Relaxed structures: V3C

In V3C, one C atom in 6 was replaced by O, Si or S. All runs used one cell of 24 atoms, in which the atoms and the lattice relaxed.

V3C (Cmcm), relaxed in PBEsol:
{"group": "Cmcm", "cell": {"a": 2.956, "b": 8.404, "c": 6.768}, "sites": [["C", "4c", 0, 0.2434, 0.75], ["V", "4c", 0, 0.0473, 0.25], ["V", "8f", 0, 0.3503, 0.0569]]}

V3C (Cmcm), relaxed in r2SCAN+rVV10:
{"group": "Cmcm", "cell": {"a": 2.972, "b": 8.45, "c": 6.789}, "sites": [["C", "4c", 0, 0.2428, 0.75], ["V", "4c", 0, 0.0466, 0.25], ["V", "8f", 0, 0.35, 0.0567]]}

V3C (Cmcm), relaxed in HSE06:
{"group": "Cmcm", "cell": {"a": 2.961, "b": 8.433, "c": 6.741}, "sites": [["C", "4c", 0, 0.2435, 0.75], ["V", "4c", 0, 0.0454, 0.25], ["V", "8f", 0, 0.3491, 0.0567]]}

O substituting for C in V3C (Cmcm), 1 in 6, relaxed in r2SCAN:
{"group": "Amm2", "cell": {"a": 6.8, "b": 8.916, "c": 8.576}, "sites": [["C", "2b", 0.5, 0, 0.5714], ["C", "4d", 0, 0.1703, 0.5858], ["C", "4e", 0.5, 0.1694, 0.0774], ["O", "2a", 0, 0, 0.1608], ["V", "2a", 0, 0, 0.3995], ["V", "2b", 0.5, 0, 0.2781], ["V", "4c", 0.1925, 0, 0.6823], ["V", "4c", 0.3124, 0, 0.9761], ["V", "4d", 0, 0.1768, 0.8648], ["V", "4e", 0.5, 0.1674, 0.787], ["V", "8f", 0.1952, 0.1644, 0.1796], ["V", "8f", 0.3065, 0.1668, 0.4812]]}

O substituting for C in V3C (Cmcm), 1 in 6, relaxed in PBEsol:
{"group": "Amm2", "cell": {"a": 6.761, "b": 8.853, "c": 8.523}, "sites": [["C", "2b", 0.5, 0, 0.5719], ["C", "4d", 0, 0.1703, 0.5861], ["C", "4e", 0.5, 0.1696, 0.0782], ["O", "2a", 0, 0, 0.167], ["V", "2a", 0, 0, 0.4022], ["V", "2b", 0.5, 0, 0.2771], ["V", "4c", 0.1925, 0, 0.6829], ["V", "4c", 0.3137, 0, 0.9749], ["V", "4d", 0, 0.1767, 0.8658], ["V", "4e", 0.5, 0.1677, 0.7847], ["V", "8f", 0.1949, 0.1637, 0.1791], ["V", "8f", 0.3066, 0.1666, 0.4801]]}

O substituting for C in V3C (Cmcm), 1 in 6, relaxed in r2SCAN+rVV10:
{"group": "Amm2", "cell": {"a": 6.787, "b": 8.896, "c": 8.551}, "sites": [["C", "2b", 0.5, 0, 0.572], ["C", "4d", 0, 0.1701, 0.5856], ["C", "4e", 0.5, 0.1693, 0.0777], ["O", "2a", 0, 0, 0.1579], ["V", "2a", 0, 0, 0.3988], ["V", "2b", 0.5, 0, 0.2785], ["V", "4c", 0.1926, 0, 0.6825], ["V", "4c", 0.3118, 0, 0.9765], ["V", "4d", 0, 0.1767, 0.8651], ["V", "4e", 0.5, 0.1673, 0.7871], ["V", "8f", 0.1952, 0.1646, 0.1798], ["V", "8f", 0.3066, 0.1668, 0.4812]]}

O substituting for C in V3C (Cmcm), 1 in 6, relaxed in HSE06:
{"group": "Amm2", "cell": {"a": 6.742, "b": 8.876, "c": 8.486}, "sites": [["C", "2b", 0.5, 0, 0.5743], ["C", "4d", 0, 0.169, 0.5843], ["C", "4e", 0.5, 0.1681, 0.0777], ["O", "2a", 0, 0, 0.1322], ["V", "2a", 0, 0, 0.3907], ["V", "2b", 0.5, 0, 0.2837], ["V", "4c", 0.1923, 0, 0.6812], ["V", "4c", 0.3087, 0, 0.9811], ["V", "4d", 0, 0.176, 0.8649], ["V", "4e", 0.5, 0.1667, 0.7913], ["V", "8f", 0.195, 0.1659, 0.1807], ["V", "8f", 0.3072, 0.1672, 0.4838]]}

Si substituting for C in V3C (Cmcm), 1 in 6, relaxed in r2SCAN:
{"group": "Amm2", "cell": {"a": 6.919, "b": 9.078, "c": 8.537}, "sites": [["C", "2b", 0.5, 0, 0.5749], ["C", "4d", 0, 0.1656, 0.5928], ["C", "4e", 0.5, 0.1697, 0.074], ["Si", "2a", 0, 0, 0.084], ["V", "2a", 0, 0, 0.3903], ["V", "2b", 0.5, 0, 0.2877], ["V", "4c", 0.192, 0, 0.6841], ["V", "4c", 0.318, 0, 0.9798], ["V", "4d", 0, 0.1753, 0.8731], ["V", "4e", 0.5, 0.1671, 0.7854], ["V", "8f", 0.2044, 0.1769, 0.1872], ["V", "8f", 0.3082, 0.1638, 0.4841]]}

Si substituting for C in V3C (Cmcm), 1 in 6, relaxed in PBEsol:
{"group": "Amm2", "cell": {"a": 6.891, "b": 9.01, "c": 8.469}, "sites": [["C", "2b", 0.5, 0, 0.5756], ["C", "4d", 0, 0.1658, 0.5922], ["C", "4e", 0.5, 0.1699, 0.0753], ["Si", "2a", 0, 0, 0.0843], ["V", "2a", 0, 0, 0.3918], ["V", "2b", 0.5, 0, 0.286], ["V", "4c", 0.1918, 0, 0.6845], ["V", "4c", 0.3184, 0, 0.9793], ["V", "4d", 0, 0.1761, 0.8733], ["V", "4e", 0.5, 0.167, 0.7845], ["V", "8f", 0.2048, 0.1772, 0.1875], ["V", "8f", 0.3085, 0.1637, 0.4835]]}

Si substituting for C in V3C (Cmcm), 1 in 6, relaxed in r2SCAN+rVV10:
{"group": "Amm2", "cell": {"a": 6.908, "b": 9.058, "c": 8.517}, "sites": [["C", "2b", 0.5, 0, 0.5752], ["C", "4d", 0, 0.1657, 0.5925], ["C", "4e", 0.5, 0.1697, 0.0742], ["Si", "2a", 0, 0, 0.084], ["V", "2a", 0, 0, 0.3903], ["V", "2b", 0.5, 0, 0.2875], ["V", "4c", 0.192, 0, 0.6842], ["V", "4c", 0.3179, 0, 0.9796], ["V", "4d", 0, 0.1754, 0.8733], ["V", "4e", 0.5, 0.167, 0.7852], ["V", "8f", 0.2044, 0.1768, 0.1873], ["V", "8f", 0.3081, 0.1638, 0.4839]]}

Si substituting for C in V3C (Cmcm), 1 in 6, relaxed in HSE06:
{"group": "Amm2", "cell": {"a": 6.866, "b": 9.025, "c": 8.499}, "sites": [["C", "2b", 0.5, 0, 0.5759], ["C", "4d", 0, 0.1659, 0.5917], ["C", "4e", 0.5, 0.1698, 0.0748], ["Si", "2a", 0, 0, 0.0824], ["V", "2a", 0, 0, 0.3888], ["V", "2b", 0.5, 0, 0.2896], ["V", "4c", 0.192, 0, 0.6832], ["V", "4c", 0.3183, 0, 0.9809], ["V", "4d", 0, 0.1753, 0.8717], ["V", "4e", 0.5, 0.1671, 0.7866], ["V", "8f", 0.2042, 0.1767, 0.1863], ["V", "8f", 0.308, 0.1639, 0.4851]]}

S substituting for C in V3C (Cmcm), 1 in 6, relaxed in r2SCAN:
{"group": "Amm2", "cell": {"a": 6.883, "b": 9.025, "c": 8.526}, "sites": [["C", "2b", 0.5, 0, 0.575], ["C", "4d", 0, 0.1648, 0.5922], ["C", "4e", 0.5, 0.1688, 0.0757], ["S", "2a", 0, 0, 0.0842], ["V", "2a", 0, 0, 0.391], ["V", "2b", 0.5, 0, 0.2878], ["V", "4c", 0.1934, 0, 0.6834], ["V", "4c", 0.3152, 0, 0.9818], ["V", "4d", 0, 0.1728, 0.8729], ["V", "4e", 0.5, 0.1668, 0.7868], ["V", "8f", 0.2005, 0.1735, 0.1851], ["V", "8f", 0.3083, 0.1652, 0.484]]}

S substituting for C in V3C (Cmcm), 1 in 6, relaxed in PBEsol:
{"group": "Amm2", "cell": {"a": 6.848, "b": 8.955, "c": 8.465}, "sites": [["C", "2b", 0.5, 0, 0.5764], ["C", "4d", 0, 0.1648, 0.5918], ["C", "4e", 0.5, 0.1689, 0.0771], ["S", "2a", 0, 0, 0.0839], ["V", "2a", 0, 0, 0.3922], ["V", "2b", 0.5, 0, 0.2856], ["V", "4c", 0.1933, 0, 0.6839], ["V", "4c", 0.3155, 0, 0.9812], ["V", "4d", 0, 0.1732, 0.8739], ["V", "4e", 0.5, 0.1669, 0.7855], ["V", "8f", 0.2004, 0.1734, 0.1853], ["V", "8f", 0.3085, 0.165, 0.4835]]}

S substituting for C in V3C (Cmcm), 1 in 6, relaxed in r2SCAN+rVV10:
{"group": "Amm2", "cell": {"a": 6.872, "b": 9.005, "c": 8.505}, "sites": [["C", "2b", 0.5, 0, 0.5753], ["C", "4d", 0, 0.1649, 0.592], ["C", "4e", 0.5, 0.1688, 0.0759], ["S", "2a", 0, 0, 0.0842], ["V", "2a", 0, 0, 0.3908], ["V", "2b", 0.5, 0, 0.2875], ["V", "4c", 0.1934, 0, 0.6836], ["V", "4c", 0.3151, 0, 0.9816], ["V", "4d", 0, 0.1728, 0.8731], ["V", "4e", 0.5, 0.1668, 0.7866], ["V", "8f", 0.2005, 0.1734, 0.1853], ["V", "8f", 0.3082, 0.1652, 0.4838]]}

S substituting for C in V3C (Cmcm), 1 in 6, relaxed in HSE06:
{"group": "Amm2", "cell": {"a": 6.834, "b": 8.97, "c": 8.479}, "sites": [["C", "2b", 0.5, 0, 0.5755], ["C", "4d", 0, 0.1649, 0.5912], ["C", "4e", 0.5, 0.1686, 0.0761], ["S", "2a", 0, 0, 0.0829], ["V", "2a", 0, 0, 0.388], ["V", "2b", 0.5, 0, 0.2901], ["V", "4c", 0.1933, 0, 0.6825], ["V", "4c", 0.3149, 0, 0.9828], ["V", "4d", 0, 0.1726, 0.8716], ["V", "4e", 0.5, 0.1668, 0.7888], ["V", "8f", 0.2001, 0.1731, 0.1845], ["V", "8f", 0.3082, 0.1654, 0.4849]]}
